Orthorhombic Na2PtAs2 from first principles

This crystal was built from Na2PdAs2 (Cmcm; itself made from K2NiAs2 by substitution) by replacing Pd by Pt.

How was it computed?
Structure relaxed by PBE in the program VASP. Relaxed separately: the machine-learned potential PET-OMat-S.

Computing times, on virtual CPUs of a shared server
Method | k-points | One run
PBE (VASP) | 6×6×5 | 5 min on 1 CPU
r2SCAN (VASP) | 6×6×5 | 6.7 min on 2 CPUs
HSE06 (VASP) | 3×3×3 | 9.7 min on 6 CPUs
PET-OMat-S | n/a | under 1 s on 1 CPU
One run is the wall time to compute the 10-atom cell from scratch, at fixed geometry with those k-points, plus any analysis of its bands, orbitals and charges, which differs between methods.

The density of states is a broadened average over interpolated bands, and can be 20% or more from the value at the Fermi level itself.

Where are the atoms?
The crystal is orthorhombic (Cmcm). Its primitive cell in extended XYZ format, in Å:
10
Lattice="2.9721 -6.8997 0 2.9721 6.8997 0 0 0 5.5929" pbc="T T T"
Na 2.972 4.17 4.195
Na 2.972 -4.17 1.398
Na 2.972 -0.971 4.195
Na 2.972 0.971 1.398
As 4.644 1.675 4.195
As 1.3 -1.675 1.398
As 4.644 -1.675 1.398
As 1.3 1.675 4.195
Pt 0 0 0
Pt 0 0 2.796

What does the calculation predict?
Property | PBE | PET-OMat-S
Formation energy (eV/atom) | −0.438 | −0.415
Volume per atom (Å³) | 22.94 | 22.91
Density of states within 0.4 eV of E_F (states/eV per atom) | 0.22 | n/a

It has no band gap in PBE.

What is known of its stability?
At 0 K, PET-OMat-S finds it unstable, with imaginary vibration at the zone centre (down to 78i cm⁻¹).